Relaxed structures: Ti3NbCN3

Films of Ti3NbCN3 with (11-20) faces were cut to different thicknesses. Each has the bulk's composition, and bare surfaces. The in-plane lattice was held at the bulk's, and all atoms relaxed.

The (11-20) surface of Ti3NbCN3 (R3m), 4.5 Å film, relaxed in PBEsol:
24
Lattice="10.0451 0.0038 0 -0.9088 5.148 0 0 0 16.0203" pbc="T T F"
C 3.216 3.189 6.416
N 0.371 4.446 6.528
Ti 5.104 0.098 6.648
N 8.657 0.625 6.556
Nb 2.258 1.25 6.629
N 5.985 1.959 6.561
Ti 9.581 2.595 6.682
Ti 6.831 3.861 6.678
C 3.707 0.667 8.01
Ti 7.334 1.303 8.01
N 0.866 1.905 8.01
Ti 4.605 2.6 8.01
N 8.197 3.223 8.01
Nb 1.885 3.833 8.01
N 5.498 4.53 8.01
Ti 9.058 5.145 8.01
Ti 9.581 2.595 9.339
Ti 6.831 3.861 9.342
Ti 5.104 0.098 9.372
Nb 2.258 1.25 9.391
N 8.657 0.625 9.464
N 5.985 1.959 9.459
N 0.371 4.446 9.492
C 3.216 3.189 9.605

The (11-20) surface of Ti3NbCN3 (R3m), 6.0 Å film, relaxed in PBEsol:
32
Lattice="10.0451 0.0038 0 -0.9088 5.148 0 0 0 17.5304" pbc="T T F"
C 3.213 3.194 6.429
N 0.366 4.465 6.53
N 8.668 0.641 6.584
Nb 2.262 1.29 6.627
N 6.003 1.969 6.584
Ti 5.103 0.063 6.67
Ti 9.563 2.563 6.702
Ti 6.839 3.837 6.712
Ti 4.584 2.596 7.941
Nb 1.854 3.866 7.945
Ti 9.085 5.122 7.921
C 3.718 0.665 7.955
Ti 7.324 1.297 7.956
N 0.843 1.91 7.968
N 8.21 3.211 7.984
N 5.501 4.528 7.971
N 8.664 0.637 9.547
Ti 5.039 0.022 9.59
Nb 2.308 1.292 9.586
N 5.955 1.954 9.56
Ti 9.54 2.548 9.609
C 3.263 3.239 9.575
Ti 6.87 3.871 9.574
N 0.389 4.484 9.562
Ti 7.294 1.263 10.818
Ti 9.108 5.137 10.828
Ti 4.648 2.637 10.861
N 8.213 3.215 10.946
Nb 1.808 3.864 10.903
N 5.549 4.543 10.946
N 0.82 1.891 11
C 3.667 0.62 11.101

The (11-20) surface of Ti3NbCN3 (R3m), 7.6 Å film, relaxed in PBEsol:
40
Lattice="10.0451 0.0038 0 -0.9088 5.148 0 0 0 19.0405" pbc="T T F"
C 3.254 3.208 6.416
N 0.346 4.464 6.502
N 8.646 0.64 6.603
Nb 2.247 1.261 6.628
N 6.008 1.965 6.597
Ti 5.11 0.047 6.68
Ti 9.566 2.586 6.712
Ti 6.841 3.843 6.741
Ti 4.597 2.58 7.938
Nb 1.868 3.842 7.86
Ti 9.089 5.145 7.902
C 3.705 0.663 7.96
Ti 7.316 1.302 7.952
N 0.842 1.908 7.989
N 8.213 3.223 8.014
N 5.501 4.524 8.009
Ti 5.023 0.01 9.52
N 8.675 0.639 9.52
Nb 2.291 1.311 9.52
N 5.966 1.961 9.52
Ti 9.549 2.555 9.52
C 3.231 3.239 9.52
Ti 6.867 3.888 9.52
N 0.391 4.467 9.52
N 8.213 3.223 11.027
N 5.501 4.524 11.031
C 3.705 0.663 11.081
Ti 7.316 1.302 11.089
N 0.842 1.908 11.051
Ti 4.597 2.58 11.103
Ti 9.089 5.145 11.138
Nb 1.868 3.842 11.18
Ti 9.566 2.586 12.328
Ti 6.841 3.843 12.3
Ti 5.11 0.047 12.36
N 8.646 0.64 12.437
Nb 2.247 1.261 12.412
N 6.008 1.965 12.443
N 0.346 4.464 12.539
C 3.254 3.208 12.625
